Relaxed structures: MgTaNi2

In MgTaNi2, one Ta atom in 8 was replaced by Ti, Zr or Nb. All runs used one cell of 32 atoms, in which the atoms and the lattice relaxed.

Ti substituting for Ta in MgTaNi2 (P4/mmm), 1 in 8, relaxed in r2SCAN:
{"group": "I4/mmm", "cell": {"a": 8.679, "c": 12.492}, "sites": [["Mg", "4d", 0, 0.5, 0.25], ["Mg", "4e", 0, 0, 0.2491], ["Mg", "8f", 0.25, 0.25, 0.25], ["Ni", "16n", 0, 0.249, 0.1059], ["Ni", "16n", 0, 0.2498, 0.3939], ["Ta", "2b", 0, 0, 0.5], ["Ta", "4c", 0, 0.5, 0], ["Ta", "8h", 0.2484, 0.2484, 0], ["Ti", "2a", 0, 0, 0]]}

Ti substituting for Ta in MgTaNi2 (P4/mmm), 1 in 8, relaxed in PBEsol:
{"group": "I4/mmm", "cell": {"a": 8.662, "c": 12.395}, "sites": [["Mg", "4d", 0, 0.5, 0.25], ["Mg", "4e", 0, 0, 0.249], ["Mg", "8f", 0.25, 0.25, 0.25], ["Ni", "16n", 0, 0.2486, 0.1061], ["Ni", "16n", 0, 0.2498, 0.3936], ["Ta", "2b", 0, 0, 0.5], ["Ta", "4c", 0, 0.5, 0], ["Ta", "8h", 0.2484, 0.2484, 0], ["Ti", "2a", 0, 0, 0]]}

Zr substituting for Ta in MgTaNi2 (P4/mmm), 1 in 8, relaxed in r2SCAN:
{"group": "I4/mmm", "cell": {"a": 8.743, "c": 12.506}, "sites": [["Mg", "4d", 0, 0.5, 0.25], ["Mg", "4e", 0, 0, 0.2516], ["Mg", "8f", 0.25, 0.25, 0.25], ["Ni", "16n", 0, 0.249, 0.3943], ["Ni", "16n", 0, 0.2588, 0.1072], ["Ta", "2b", 0, 0, 0.5], ["Ta", "4c", 0, 0.5, 0], ["Ta", "8h", 0.2498, 0.2498, 0.5], ["Zr", "2a", 0, 0, 0]]}

Zr substituting for Ta in MgTaNi2 (P4/mmm), 1 in 8, relaxed in PBEsol:
{"group": "I4/mmm", "cell": {"a": 8.722, "c": 12.411}, "sites": [["Mg", "4d", 0, 0.5, 0.25], ["Mg", "4e", 0, 0, 0.2514], ["Mg", "8f", 0.25, 0.25, 0.25], ["Ni", "16n", 0, 0.2492, 0.394], ["Ni", "16n", 0, 0.2581, 0.1075], ["Ta", "2b", 0, 0, 0.5], ["Ta", "4c", 0, 0.5, 0], ["Ta", "8h", 0.2499, 0.2499, 0.5], ["Zr", "2a", 0, 0, 0]]}

Nb substituting for Ta in MgTaNi2 (P4/mmm), 1 in 8, relaxed in r2SCAN:
{"group": "I4/mmm", "cell": {"a": 8.717, "c": 12.479}, "sites": [["Mg", "4d", 0, 0.5, 0.25], ["Mg", "4e", 0, 0, 0.2499], ["Mg", "8f", 0.25, 0.25, 0.25], ["Nb", "2a", 0, 0, 0], ["Ni", "16n", 0, 0.2496, 0.394], ["Ni", "16n", 0, 0.2511, 0.1058], ["Ta", "2b", 0, 0, 0.5], ["Ta", "4c", 0, 0.5, 0], ["Ta", "8h", 0.2498, 0.2498, 0.5]]}

Nb substituting for Ta in MgTaNi2 (P4/mmm), 1 in 8, relaxed in PBEsol:
{"group": "I4/mmm", "cell": {"a": 8.699, "c": 12.386}, "sites": [["Mg", "4d", 0, 0.5, 0.25], ["Mg", "4e", 0, 0, 0.2497], ["Mg", "8f", 0.25, 0.25, 0.25], ["Nb", "2a", 0, 0, 0], ["Ni", "16n", 0, 0.2497, 0.3938], ["Ni", "16n", 0, 0.2509, 0.106], ["Ta", "2b", 0, 0, 0.5], ["Ta", "4c", 0, 0.5, 0], ["Ta", "8h", 0.2498, 0.2498, 0.5]]}
